Computed properties of CrOBrCl3 (P1)

CrOBrCl3 was built from MoOBr4 (I4) by replacing 75% of the Br by Cl in an ordered pattern, then replacing Mo by Cr.

r2SCAN+rVV10: meta-GGA DFT (VASP), gave the structure
HSE06: hybrid DFT (VASP), at the r2SCAN+rVV10 geometry
r2SCAN0: hybrid DFT (VASP), at the r2SCAN+rVV10 geometry

Computing times, on virtual CPUs of a shared AMD EPYC server
Method | k-points | One run
r2SCAN+rVV10 (VASP) | 5×5×4 | not given
r2SCAN+rVV10 (VASP, second run) | 5×5×4 | not given
MVS (VASP) | 5×5×4 | not given
r2SCAN0 (VASP) | 3×3×2 | not given
HSE06 (VASP) | 3×3×2 | not given
PBEsol+DMFT (w2dynamics) | 6×6×6 | 27 min on 8 CPUs
One run is the wall time to compute the 12-atom cell from scratch, at fixed geometry with those k-points, plus any analysis of its bands, orbitals and charges, which differs between methods. DMFT's k-points and times are for primitive cells, which can have fewer atoms, and one run covers its bands and all the iterations of its loop.

A machine-learned potential finds that this structure, once disturbed, distorts and gains at least 179 meV per atom. The properties listed below are for a state with no moment on Cr. The formation energy's elemental references include the Br2 molecule. r2SCAN0 is a global hybrid on r2SCAN. r2SCAN0 typically makes a semiconductor's gap 0.7 eV too wide. A review of the runs doubts the band gap from r2SCAN+rVV10 (VASP), r2SCAN+rVV10 (VASP, second run), HSE06 (VASP) and r2SCAN0 (VASP), as a missing or small moment may come from starting with too little spin, or none.

The crystal is triclinic (P1). Its primitive cell in POSCAR format:
CrOBrCl3
1.0
-4.1721 4.1503 2.1556
4.02 4.0926 1.9541
0.1842 -0.2428 -7.6743
O Cl Br Cr
2 6 2 2
Direct
0.9938 0.0061 0.7133
0.9947 0.9946 0.2112
0.3322 0.8175 0.0131
0.189 0.3299 0.0996
0.1846 0.329 0.5943
0.6657 0.1908 0.4069
0.8244 0.6669 0.3203
0.8224 0.6615 0.8114
0.3546 0.8043 0.5233
0.655 0.1942 0.8966
0.999 0.9946 0.0062
0.9846 0.0106 0.5055

Cr has 1 Br at 2.34 to 2.48, 3 Cl at 2.15 to 2.24 and 1 O at 1.58 to 1.59 Å.

Property | Method and value
Band gap (eV) | r2SCAN+rVV10 gives 0.17, HSE06 gives 0.52, r2SCAN0 gives 1.21
Formation energy (eV/atom) | r2SCAN+rVV10 gives −0.891
Volume per atom (Å³) | r2SCAN+rVV10 gives 21.24

The r2SCAN+rVV10 gap is so narrow that the bands may be crossed or inverted. Dynamical mean-field theory (PBEsol+DMFT in w2dynamics; U = 5.7 eV and J = 0.7 eV on Cr d; a static U of 3 eV on Br p and 4 eV on Cl p and 8 eV on O p) describes the paramagnet at 600 K. Such results depend on U and J, and some true Mott insulators stay metals. The paramagnet is a semimetal, or has a gap too narrow to survive at this temperature. It has no large unscreened d moment.